Relaxed structures: C

One point defect at a time was put into pure C: C vacancy; C interstitial; Li interstitial. The perfect cell has 32 atoms. Its lattice was held, and the atoms relaxed.

A neutral C vacancy in C (Fd-3m), 32-atom cell, spin-polarized, relaxed in PBE (Quantum ESPRESSO):
{"group": "I-43m", "cell": {"a": 7.141}, "sites": [["C", "6b", 0, 0, 0.5], ["C", "8c", 0.1346, 0.1346, 0.1346], ["C", "24g", 0.0004, 0.2489, 0.2489], ["C", "24g", 0.1238, 0.1238, 0.6257]]}

A neutral C interstitial in C (Fd-3m), 32-atom cell, spin-polarized, relaxed in PBE (Quantum ESPRESSO):
{"group": "I-42m", "cell": {"a": 7.141, "c": 7.141}, "sites": [["C", "2a", 0, 0, 0], ["C", "4c", 0, 0.5, 0], ["C", "4e", 0, 0, 0.409], ["C", "8i", 0.1279, 0.1279, 0.8808], ["C", "8i", 0.1321, 0.1321, 0.3446], ["C", "8i", 0.2442, 0.2442, 0.4979], ["C", "16j", 0.0026, 0.2575, 0.2381], ["C", "16j", 0.1182, 0.3731, 0.6215]]}

A neutral Li interstitial in C (Fd-3m), 32-atom cell, relaxed in PBE (Quantum ESPRESSO):
{"group": "I-43m", "cell": {"a": 7.141}, "sites": [["C", "8c", 0.1323, 0.1323, 0.8677], ["C", "8c", 0.2475, 0.2475, 0.2475], ["C", "12d", 0, 0.25, 0.5], ["C", "12e", 0, 0, 0.2575], ["C", "24g", 0.1238, 0.3753, 0.6247], ["Li", "2a", 0, 0, 0]]}
